Computed properties of K2CuAgHf2S6 (Amm2)

This crystal was built from KCuHfS3 (Cmcm) by replacing 50% of the Cu by Ag in an ordered pattern.

How was it computed?
HSE06: hybrid DFT (VASP), gave the structure
r2SCAN: meta-GGA DFT (VASP), relaxed for itself
PET-OMat-S: machine-learned potential, relaxed for itself
MS-PBEl: meta-GGA DFT (VASP), at the HSE06 geometry

Computing times, on virtual CPUs of a shared Intel Xeon server
Method | k-points | One run
HSE06 (VASP) | 4×4×2 | 25 min on 16 CPUs
r2SCAN (VASP) | 7×7×3 | 4 min on 16 CPUs
MS-PBEl (VASP) | 7×7×3 | 11 min on 4 CPUs
PET-OMat-S | n/a | under 1 s on 1 CPU
One run is the wall time to compute the 12-atom cell from scratch, at fixed geometry with those k-points, plus any analysis of its bands, orbitals and charges, which differs between methods. Semilocal runs correct the energies, forces and stresses of HSE06 (VASP) for a coarse k-mesh, and a single run's time leaves them out.

The formation energy's elemental references include the S8 molecule. MS-PBEl is a meta-GGA “made simple”, meant for molecules on metals. MS-PBEl typically makes a semiconductor's gap 0.7 eV too narrow. The HSE06 k-mesh is coarse, which can put its gap about 0.05 eV off.

Where are the atoms?
The crystal is orthorhombic, Amm2 (No. 38), with a = 9.902 Å, b = 3.758 Å, c = 14.339 Å. Its sites are S 2b (1/2, 0, 0.9347), 2a (0, 0, 0.0551), 4c (0.202, 0, 0.3807), 4c (0.277, 0, 0.6203); K 2b (1/2, 0, 0.2594), 2a (0, 0, 0.7424); Ag 2b (1/2, 0, 0.5514); Cu 2a (0, 0, 0.4591); Hf 4c (0.247, 0, 0.9980). Hf has 6 S at 2.56 to 2.67 Å.

What does the calculation predict?
Property | HSE06 | r2SCAN | PET-OMat-S | MS-PBEl
Band gap (eV) | 1.79 | 1.14 | n/a | 1.06
Formation energy (eV/atom) | −1.334 | −1.414 | −1.216 | n/a
Volume per atom (Å³) | 22.24 | 21.99 | 22.49 | n/a
Bulk modulus (GPa) | n/a | n/a | 38 | n/a

In HSE06 the gap is direct; the valence edge is mainly S p and Cu d; the conduction edge is mainly Hf d.

What is known of its stability?
At 0 K, PET-OMat-S finds no imaginary vibration in a supercell of 24 atoms.